Relaxed structures: Li3Te4TaO12

Biaxial strain was applied to Li3Te4TaO12 in the (001) plane. Positive strain is tensile. Indices refer to the conventional cell of the ordered crystal (P1). The atoms and the rest of the lattice relaxed, so that the only stress is the imposed one.

Li3Te4TaO12 (P1), -0.75% biaxial strain in the (001) plane, relaxed in PBE (VASP):
20
Lattice="-5.6316 0 0.0015 0.9714 -6.4518 0.022 0.3263 0.7749 7.9881" pbc="T T T"
O -0.807 -5.793 0.402
O -0.447 -1.866 0.651
O -3.731 -3.126 1.76
Li -2.499 -0.115 2.006
O -4.471 -0.269 2.215
Ta 0.409 -2.115 2.314
O -1.456 -1.269 3.23
O -0.501 -3.664 3.255
Te -2.066 -2.914 4.124
Te -5.013 0.386 4.184
O -4.611 -1.509 4.376
O -2.361 -5.372 4.721
O -1.297 -2.699 5.88
O -0.282 0.26 6.123
Li -2.265 0.427 6.196
Li 0.549 -1.965 6.259
O -3.955 -3.514 7.036
O -3.198 -0.928 7.138
Te -2.447 -2.51 7.743
Te 1.24 -5.497 7.886

Li3Te4TaO12 (P1), -1.5% biaxial strain in the (001) plane, relaxed in PBE (VASP):
20
Lattice="-5.589 0 0.0024 0.964 -6.4031 0.0425 0.3226 0.7429 8.0249" pbc="T T T"
O -0.823 -5.739 0.418
O -0.463 -1.865 0.668
O -3.691 -3.115 1.757
Li -2.476 -0.096 2.032
O -4.443 -0.266 2.244
Ta 0.401 -2.113 2.323
O -0.498 -3.666 3.264
O -1.439 -1.266 3.257
Te -2.057 -2.916 4.151
Te -4.98 0.365 4.217
O -4.561 -1.524 4.401
O -2.331 -5.341 4.765
O -1.284 -2.704 5.904
O -0.273 0.222 6.169
Li -2.251 0.418 6.241
Li 0.551 -1.957 6.286
O -3.932 -3.522 7.075
O -3.186 -0.941 7.173
Te -2.419 -2.515 7.783
Te 1.228 -5.468 7.948

Li3Te4TaO12 (P1), -2.25% biaxial strain in the (001) plane, relaxed in PBE (VASP):
20
Lattice="-5.5464 0 0.0022 0.9567 -6.3544 0.0634 0.3205 0.7104 8.0655" pbc="T T T"
O -0.837 -5.685 0.437
O -0.478 -1.862 0.686
O -3.651 -3.103 1.751
Li -2.451 -0.075 2.06
Ta 0.393 -2.11 2.333
O -4.413 -0.263 2.275
O -0.493 -3.669 3.273
O -1.423 -1.264 3.285
Te -2.046 -2.92 4.179
Te -4.947 0.344 4.252
O -4.511 -1.539 4.428
O -2.3 -5.312 4.812
O -1.271 -2.708 5.928
O -0.263 0.185 6.219
Li 0.553 -1.953 6.314
Li -2.236 0.407 6.285
O -3.908 -3.529 7.118
O -3.171 -0.953 7.213
Te -2.39 -2.518 7.826
Te 1.217 -5.44 8.015

Li3Te4TaO12 (P1), -2.25% biaxial strain in the (001) plane, other dimensions held, relaxed in PBE (VASP):
20
Lattice="-5.5465 0 0.0001 0.9567 -6.3543 0.0003 0.3233 0.7897 7.9522" pbc="T T T"
O -0.805 -5.678 0.372
O -0.456 -1.896 0.618
O -3.646 -3.118 1.786
Li -2.46 -0.036 2.03
O -4.419 -0.251 2.176
Ta 0.394 -2.104 2.286
O -0.532 -3.636 3.221
O -1.431 -1.224 3.217
Te -2.077 -2.869 4.115
Te -4.982 0.4 4.14
O -4.53 -1.479 4.348
O -2.338 -5.252 4.657
O -1.245 -2.681 5.861
O -0.291 0.278 6.08
Li 0.571 -1.887 6.242
Li -2.245 0.497 6.18
O -3.872 -3.447 6.973
O -3.129 -0.888 7.101
Te -2.343 -2.456 7.7
Te 1.239 -5.37 7.814
